Relaxed structures: In5P4Sb

In In5P4Sb, a fraction x of the In atoms was replaced by Ga. Every composition used one cell of 10 atoms with 5 of these sites, and the atoms and the lattice relaxed.

In5P4Sb (Cm), relaxed in N12 (VASP):
{"group": "Cm", "cell": {"a": 14.004, "b": 4.224, "c": 10.353, "beta": 119.53}, "sites": [["In", "2a", 0.116, 0.5, 0.4037], ["In", "2a", 0.1967, 0, 0.7948], ["In", "2a", 0.2853, 0.5, 0.1744], ["In", "2a", 0.4049, 0, 0.6224], ["In", "2a", 0.4967, 0.5, 0.0038], ["P", "2a", 0.0038, 0, 0.7628], ["P", "2a", 0.0951, 0.5, 0.1455], ["P", "2a", 0.205, 0, 0.5543], ["P", "2a", 0.2948, 0.5, 0.9367], ["Sb", "2a", 0.4017, 0, 0.3517]]}

In5P4Sb (Cm), relaxed in HSEsol (our DFT code):
{"group": "Cm", "cell": {"a": 13.994, "b": 4.221, "c": 10.344, "beta": 119.52}, "sites": [["In", "2a", 0.0032, 0, 0.996], ["In", "2a", 0.0954, 0.5, 0.3786], ["In", "2a", 0.2139, 0, 0.8246], ["In", "2a", 0.3034, 0.5, 0.2052], ["In", "2a", 0.3845, 0, 0.5965], ["P", "2a", 0.2051, 0, 0.0629], ["P", "2a", 0.2953, 0.5, 0.446], ["P", "2a", 0.4045, 0, 0.8543], ["P", "2a", 0.4965, 0.5, 0.2376], ["Sb", "2a", 0.0982, 0.5, 0.6483]]}

In5P4Sb (Cm), relaxed in LDA (CP2K):
{"group": "Cm", "cell": {"a": 13.973, "b": 4.218, "c": 10.326, "beta": 119.58}, "sites": [["In", "2a", 0.0032, 0, 0.9959], ["In", "2a", 0.0954, 0.5, 0.3785], ["In", "2a", 0.2138, 0, 0.8245], ["In", "2a", 0.3034, 0.5, 0.2052], ["In", "2a", 0.3845, 0, 0.5966], ["P", "2a", 0.2051, 0, 0.0631], ["P", "2a", 0.2954, 0.5, 0.4461], ["P", "2a", 0.4045, 0, 0.8544], ["P", "2a", 0.4965, 0.5, 0.2376], ["Sb", "2a", 0.0983, 0.5, 0.6483]]}

In3Ga2P4Sb (Cm), relaxed in HSE06 (our DFT code):
{"group": "Cm", "cell": {"a": 13.725, "b": 4.14, "c": 10.153, "beta": 119.4}, "sites": [["Ga", "2a", 0.0991, 0.5, 0.3873], ["Ga", "2a", 0.2108, 0, 0.8168], ["In", "2a", 0.0027, 0, 0.0013], ["In", "2a", 0.3046, 0.5, 0.1995], ["In", "2a", 0.3834, 0, 0.5962], ["P", "2a", 0.0092, 0, 0.2582], ["P", "2a", 0.2038, 0, 0.0451], ["P", "2a", 0.2867, 0.5, 0.4392], ["P", "2a", 0.3953, 0, 0.855], ["Sb", "2a", 0.1043, 0.5, 0.6514]]}

In3Ga2P4Sb (Cm), relaxed in PBEsol (our DFT code):
{"group": "Cm", "cell": {"a": 13.664, "b": 4.126, "c": 10.106, "beta": 119.45}, "sites": [["Ga", "2a", 0.0989, 0.5, 0.3869], ["Ga", "2a", 0.2108, 0, 0.8169], ["In", "2a", 0.0029, 0, 0.0015], ["In", "2a", 0.3049, 0.5, 0.1995], ["In", "2a", 0.3832, 0, 0.5962], ["P", "2a", 0.0096, 0, 0.2587], ["P", "2a", 0.2038, 0, 0.0449], ["P", "2a", 0.2864, 0.5, 0.439], ["P", "2a", 0.3951, 0, 0.8552], ["Sb", "2a", 0.1044, 0.5, 0.6512]]}

In3Ga2P4Sb (Cm), relaxed in r2SCAN (our DFT code):
{"group": "Cm", "cell": {"a": 13.725, "b": 4.141, "c": 10.15, "beta": 119.44}, "sites": [["Ga", "2a", 0.0992, 0.5, 0.3875], ["Ga", "2a", 0.2108, 0, 0.8166], ["In", "2a", 0.0029, 0, 0.0016], ["In", "2a", 0.3048, 0.5, 0.1993], ["In", "2a", 0.3833, 0, 0.5962], ["P", "2a", 0.0097, 0, 0.259], ["P", "2a", 0.2038, 0, 0.0443], ["P", "2a", 0.2861, 0.5, 0.4388], ["P", "2a", 0.3949, 0, 0.8551], ["Sb", "2a", 0.1045, 0.5, 0.6515]]}

In3Ga2P4Sb (Cm), relaxed in N12 (VASP):
{"group": "Cm", "cell": {"a": 13.608, "b": 4.105, "c": 10.063, "beta": 119.45}, "sites": [["Ga", "2a", 0.0988, 0.5, 0.386], ["Ga", "2a", 0.2113, 0, 0.8178], ["In", "2a", 0.0029, 0, 0.0013], ["In", "2a", 0.3047, 0.5, 0.1999], ["In", "2a", 0.383, 0, 0.5961], ["P", "2a", 0.0089, 0, 0.2577], ["P", "2a", 0.2039, 0, 0.0458], ["P", "2a", 0.2865, 0.5, 0.4392], ["P", "2a", 0.3955, 0, 0.8552], ["Sb", "2a", 0.1045, 0.5, 0.6512]]}

In2Ga3P4Sb (Cm), relaxed in HSE06 (our DFT code):
{"group": "Cm", "cell": {"a": 13.547, "b": 4.074, "c": 9.997, "beta": 119.42}, "sites": [["Ga", "2a", 0.1022, 0.5, 0.39], ["Ga", "2a", 0.2077, 0, 0.8133], ["Ga", "2a", 0.3825, 0, 0.5968], ["In", "2a", 0.0008, 0, 0.9929], ["In", "2a", 0.3083, 0.5, 0.2085], ["P", "2a", 0.0118, 0, 0.2557], ["P", "2a", 0.2061, 0, 0.0482], ["P", "2a", 0.296, 0.5, 0.4569], ["P", "2a", 0.391, 0, 0.8395], ["Sb", "2a", 0.0935, 0.5, 0.648]]}

In2Ga3P4Sb (Cm), relaxed in PBEsol (our DFT code):
{"group": "Cm", "cell": {"a": 13.486, "b": 4.059, "c": 9.95, "beta": 119.46}, "sites": [["Ga", "2a", 0.1023, 0.5, 0.3898], ["Ga", "2a", 0.2077, 0, 0.8134], ["Ga", "2a", 0.3821, 0, 0.5965], ["In", "2a", 0.0008, 0, 0.9927], ["In", "2a", 0.3086, 0.5, 0.209], ["P", "2a", 0.0123, 0, 0.2561], ["P", "2a", 0.2063, 0, 0.0482], ["P", "2a", 0.296, 0.5, 0.4574], ["P", "2a", 0.3907, 0, 0.8391], ["Sb", "2a", 0.0932, 0.5, 0.6478]]}

In2Ga3P4Sb (Cm), relaxed in r2SCAN (our DFT code):
{"group": "Cm", "cell": {"a": 13.537, "b": 4.073, "c": 9.989, "beta": 119.44}, "sites": [["Ga", "2a", 0.1025, 0.5, 0.3903], ["Ga", "2a", 0.2075, 0, 0.813], ["Ga", "2a", 0.3823, 0, 0.5968], ["In", "2a", 0.0008, 0, 0.9927], ["In", "2a", 0.3085, 0.5, 0.2088], ["P", "2a", 0.0126, 0, 0.2564], ["P", "2a", 0.2063, 0, 0.0476], ["P", "2a", 0.2959, 0.5, 0.4574], ["P", "2a", 0.3904, 0, 0.8388], ["Sb", "2a", 0.0933, 0.5, 0.648]]}

In2Ga3P4Sb (Cm), relaxed in N12 (VASP):
{"group": "Cm", "cell": {"a": 13.43, "b": 4.04, "c": 9.909, "beta": 119.47}, "sites": [["Ga", "2a", 0.1022, 0.5, 0.389], ["Ga", "2a", 0.208, 0, 0.8142], ["Ga", "2a", 0.382, 0, 0.5966], ["In", "2a", 0.0009, 0, 0.9929], ["In", "2a", 0.3084, 0.5, 0.2087], ["P", "2a", 0.0118, 0, 0.2554], ["P", "2a", 0.2062, 0, 0.0488], ["P", "2a", 0.296, 0.5, 0.4569], ["P", "2a", 0.3911, 0, 0.8397], ["Sb", "2a", 0.0934, 0.5, 0.6477]]}

In2Ga3P4Sb (Cm), relaxed in HSEsol (our DFT code):
{"group": "Cm", "cell": {"a": 13.428, "b": 4.038, "c": 9.909, "beta": 119.43}, "sites": [["Ga", "2a", 0.1176, 0.5, 0.4033], ["Ga", "2a", 0.2924, 0.5, 0.1868], ["Ga", "2a", 0.3979, 0, 0.6101], ["In", "2a", 0.1916, 0, 0.7911], ["In", "2a", 0.4991, 0.5, 0.0072], ["P", "2a", 0.109, 0.5, 0.1606], ["P", "2a", 0.204, 0, 0.5429], ["P", "2a", 0.2938, 0.5, 0.9517], ["P", "2a", 0.4881, 0.5, 0.7442], ["Sb", "2a", 0.4066, 0, 0.3521]]}

In2Ga3P4Sb (Cm), relaxed in LDA (CP2K):
{"group": "Cm", "cell": {"a": 13.392, "b": 4.031, "c": 9.882, "beta": 119.47}, "sites": [["Ga", "2a", 0.1023, 0.5, 0.3903], ["Ga", "2a", 0.2074, 0, 0.8127], ["Ga", "2a", 0.3825, 0, 0.5965], ["In", "2a", 0.0007, 0, 0.9929], ["In", "2a", 0.3084, 0.5, 0.2089], ["P", "2a", 0.0124, 0, 0.2564], ["P", "2a", 0.2062, 0, 0.0478], ["P", "2a", 0.2961, 0.5, 0.4575], ["P", "2a", 0.3906, 0, 0.8389], ["Sb", "2a", 0.0934, 0.5, 0.648]]}

InGa4P4Sb (Cm), relaxed in HSE06 (our DFT code):
{"group": "Cm", "cell": {"a": 13.328, "b": 4.013, "c": 9.832, "beta": 119.3}, "sites": [["Ga", "2a", 0.098, 0.5, 0.3864], ["Ga", "2a", 0.2118, 0, 0.8231], ["Ga", "2a", 0.3075, 0.5, 0.2085], ["Ga", "2a", 0.3801, 0, 0.5874], ["In", "2a", 0.004, 0, 0.9952], ["P", "2a", 0.0004, 0, 0.2528], ["P", "2a", 0.2166, 0, 0.0664], ["P", "2a", 0.2925, 0.5, 0.4415], ["P", "2a", 0.3929, 0, 0.8361], ["Sb", "2a", 0.0962, 0.5, 0.6525]]}

InGa4P4Sb (Cm), relaxed in PBEsol (our DFT code):
{"group": "Cm", "cell": {"a": 13.263, "b": 3.998, "c": 9.782, "beta": 119.34}, "sites": [["Ga", "2a", 0.1205, 0.5, 0.4133], ["Ga", "2a", 0.1923, 0, 0.7912], ["Ga", "2a", 0.288, 0.5, 0.1762], ["Ga", "2a", 0.4021, 0, 0.614], ["In", "2a", 0.4958, 0.5, 0.0049], ["P", "2a", 0.1074, 0.5, 0.1645], ["P", "2a", 0.2077, 0, 0.5587], ["P", "2a", 0.2828, 0.5, 0.9327], ["P", "2a", 0.4995, 0.5, 0.747], ["Sb", "2a", 0.404, 0, 0.3475]]}

InGa4P4Sb (Cm), relaxed in r2SCAN (our DFT code):
{"group": "Cm", "cell": {"a": 13.31, "b": 4.01, "c": 9.816, "beta": 119.32}, "sites": [["Ga", "2a", 0.098, 0.5, 0.3865], ["Ga", "2a", 0.2119, 0, 0.8233], ["Ga", "2a", 0.3077, 0.5, 0.2087], ["Ga", "2a", 0.3798, 0, 0.5869], ["In", "2a", 0.0042, 0, 0.9952], ["P", "2a", 0.0006, 0, 0.2534], ["P", "2a", 0.2173, 0, 0.0668], ["P", "2a", 0.2922, 0.5, 0.4412], ["P", "2a", 0.3923, 0, 0.8353], ["Sb", "2a", 0.0961, 0.5, 0.6527]]}

InGa4P4Sb (Cm), relaxed in N12 (VASP):
{"group": "Cm", "cell": {"a": 13.21, "b": 3.979, "c": 9.746, "beta": 119.34}, "sites": [["Ga", "2a", 0.1203, 0.5, 0.4128], ["Ga", "2a", 0.1925, 0, 0.7912], ["Ga", "2a", 0.2877, 0.5, 0.1758], ["Ga", "2a", 0.4023, 0, 0.6147], ["In", "2a", 0.4959, 0.5, 0.0047], ["P", "2a", 0.1069, 0.5, 0.1638], ["P", "2a", 0.2076, 0, 0.5586], ["P", "2a", 0.2833, 0.5, 0.9329], ["P", "2a", 0.4998, 0.5, 0.7477], ["Sb", "2a", 0.4038, 0, 0.3478]]}

Ga5P4Sb (Cm), relaxed in N12 (VASP):
{"group": "Cm", "cell": {"a": 12.995, "b": 3.922, "c": 9.608, "beta": 119.49}, "sites": [["Ga", "2a", 0.0031, 0, 0.996], ["Ga", "2a", 0.0952, 0.5, 0.3763], ["Ga", "2a", 0.2159, 0, 0.8273], ["Ga", "2a", 0.303, 0.5, 0.2052], ["Ga", "2a", 0.3832, 0, 0.5962], ["P", "2a", 0.2051, 0, 0.0632], ["P", "2a", 0.2947, 0.5, 0.4455], ["P", "2a", 0.4047, 0, 0.8543], ["P", "2a", 0.4961, 0.5, 0.2368], ["Sb", "2a", 0.0989, 0.5, 0.6492]]}

Ga5P4Sb (Cm), relaxed in HSEsol (our DFT code):
{"group": "Cm", "cell": {"a": 12.998, "b": 3.923, "c": 9.61, "beta": 119.49}, "sites": [["Ga", "2a", 0.1165, 0.5, 0.4037], ["Ga", "2a", 0.1967, 0, 0.7947], ["Ga", "2a", 0.2848, 0.5, 0.1734], ["Ga", "2a", 0.4045, 0, 0.6231], ["Ga", "2a", 0.497, 0.5, 0.0042], ["P", "2a", 0.0036, 0, 0.763], ["P", "2a", 0.0957, 0.5, 0.1459], ["P", "2a", 0.205, 0, 0.5543], ["P", "2a", 0.2949, 0.5, 0.9369], ["Sb", "2a", 0.4012, 0, 0.3509]]}

Ga5P4Sb (Cm), relaxed in LDA (CP2K):
{"group": "Cm", "cell": {"a": 12.954, "b": 3.914, "c": 9.575, "beta": 119.53}, "sites": [["Ga", "2a", 0.0031, 0, 0.9957], ["Ga", "2a", 0.0954, 0.5, 0.3768], ["Ga", "2a", 0.2151, 0, 0.8265], ["Ga", "2a", 0.3033, 0.5, 0.2052], ["Ga", "2a", 0.3834, 0, 0.5964], ["P", "2a", 0.2051, 0, 0.0632], ["P", "2a", 0.295, 0.5, 0.4457], ["P", "2a", 0.4043, 0, 0.8542], ["P", "2a", 0.4964, 0.5, 0.237], ["Sb", "2a", 0.0989, 0.5, 0.6492]]}
